Relaxed structures: Pd6CoAl2

Biaxial strain was applied to Pd6CoAl2 in the (001) plane. Positive strain is tensile. Indices refer to the conventional cell of the ordered crystal (Fmmm). On the tetragonal axes of the simpler crystal in which Al and Co aren't told apart, (001) is of the type {110}. The atoms and the rest of the lattice relaxed, so that the only stress is the imposed one.

Pd6CoAl2 (Fmmm), spin-polarized, relaxed in PBEsol (VASP):
{"group": "Fmmm", "cell": {"a": 3.986, "b": 10.408, "c": 12.027}, "sites": [["Al", "8i", 0, 0, 0.3419], ["Co", "4a", 0, 0, 0], ["Pd", "8h", 0, 0.1581, 0.5], ["Pd", "16m", 0, 0.1524, 0.1685]]}

Pd6CoAl2 (Fmmm), -2% biaxial strain in the (001) plane, spin-polarized, relaxed in PBEsol (VASP):
{"group": "Fmmm", "cell": {"a": 3.906, "b": 10.199, "c": 12.33}, "sites": [["Al", "8i", 0, 0, 0.3419], ["Co", "4a", 0, 0, 0], ["Pd", "8h", 0, 0.1578, 0.5], ["Pd", "16m", 0, 0.1523, 0.1684]]}

Pd6CoAl2 (Fmmm), -1% biaxial strain in the (001) plane, spin-polarized, relaxed in PBEsol (VASP):
{"group": "Fmmm", "cell": {"a": 3.946, "b": 10.303, "c": 12.181}, "sites": [["Al", "8i", 0, 0, 0.3419], ["Co", "4a", 0, 0, 0], ["Pd", "8h", 0, 0.1579, 0.5], ["Pd", "16m", 0, 0.1523, 0.1684]]}

Pd6CoAl2 (Fmmm), +1% biaxial strain in the (001) plane, spin-polarized, relaxed in PBEsol (VASP):
{"group": "Fmmm", "cell": {"a": 4.026, "b": 10.511, "c": 11.87}, "sites": [["Al", "8i", 0, 0, 0.3421], ["Co", "4a", 0, 0, 0], ["Pd", "8h", 0, 0.1585, 0.5], ["Pd", "16m", 0, 0.1525, 0.1687]]}

Pd6CoAl2 (Fmmm), +2% biaxial strain in the (001) plane, spin-polarized, relaxed in PBEsol (VASP):
{"group": "Fmmm", "cell": {"a": 4.066, "b": 10.615, "c": 11.713}, "sites": [["Al", "8i", 0, 0, 0.3423], ["Co", "4a", 0, 0, 0], ["Pd", "8h", 0, 0.1589, 0.5], ["Pd", "16m", 0, 0.1525, 0.1689]]}

Pd6CoAl2 (Fmmm), +2% biaxial strain in the (001) plane, other dimensions held, spin-polarized, relaxed in PBEsol (VASP):
{"group": "Fmmm", "cell": {"a": 4.066, "b": 10.615, "c": 12.027}, "sites": [["Al", "8i", 0, 0, 0.3424], ["Co", "4a", 0, 0, 0], ["Pd", "8h", 0, 0.1581, 0.5], ["Pd", "16m", 0, 0.1517, 0.1688]]}
